Cs2Mg2PBi (P4mm)

Cs2Mg2PBi was modelled from K2Mg2PBi (P4mm) by replacing K by Cs.

r2SCAN: meta-GGA DFT (VASP), gave the structure
HSE06: hybrid DFT (VASP), at the r2SCAN geometry

Computing times, on virtual CPUs of a shared Intel Xeon server
Method | k-points | One run
r2SCAN (VASP) | 5×5×3 | 97 s on 1 CPU
r2SCAN+D4 (VASP) | 5×5×3 | 2 min on 1 CPU
B3PW91 (VASP) | 3×3×2 | 2.3 min on 1 CPU
HSE06 (VASP) | 3×3×2 | 1.9 min on 1 CPU
One run is the wall time to compute the 6-atom cell from scratch, at fixed geometry with those k-points, plus any analysis of its bands, orbitals and charges, which differs between methods.

Spin-orbit coupling is left out of the properties listed below, though the crystal holds Bi. The formation energy's elemental references include orthorhombic P. For the thermal conductivity, force constants were fitted to randomly displaced supercells, with k-meshes of their own, for the phonons' Boltzmann equation with three-phonon, four-phonon and isotope scattering. The crystal is perfect, ordered and at its 0 K volume, and conduction and scattering by electrons are left out. With r2SCAN or PBEsol, half of about 90 measured crystals came within a fifth and nine in ten within a factor of 2, not counting the softest and most anharmonic, for which no value is given. Heat that tunnels between modes is added, by Wigner's formula. Where no program gave Born charges under r2SCAN, PBEsol's were used, which in eleven tests changed a value by up to 4%. A random alloy can conduct several times less than an ordered one, and tens of times less if its masses differ widely. A learned potential lacks long-range dipole forces, and is typically 10 to 25% from DFT.

Property | r2SCAN | HSE06
Band gap (eV) | 1.19 | 1.35
Formation energy (eV/atom) | −0.661 | n/a
Volume per atom (Å³) | 33.57 | n/a
Mean lattice thermal conductivity at 300 K (W/(m K)) | 1.65 | n/a

In r2SCAN the valence edge is mainly Bi p and P p; the conduction edge is mainly Cs d and Mg s. All-electron PBEsol in the program FLEUR disagrees on the band gap, giving 0.68 eV. vdW-DF3-opt1 typically makes a semiconductor's gap 1.2 eV too narrow. VdW-DF3-opt1 in the program Quantum ESPRESSO disagrees on the band gap, giving 0.69 eV.

At 0 K, r2SCAN finds no imaginary vibration at the zone centre.

The crystal is tetragonal (P4mm). Its primitive cell in extended XYZ format, in Å:
6
Lattice="4.7592 0 0 0 4.7592 0 0 0 8.8933" pbc="T T T"
Mg 2.38 0 5.95
Mg 0 2.38 5.95
P 2.38 2.38 7.265
Cs 0 0 0.018
Cs 2.38 2.38 2.564
Bi 0 0 4.236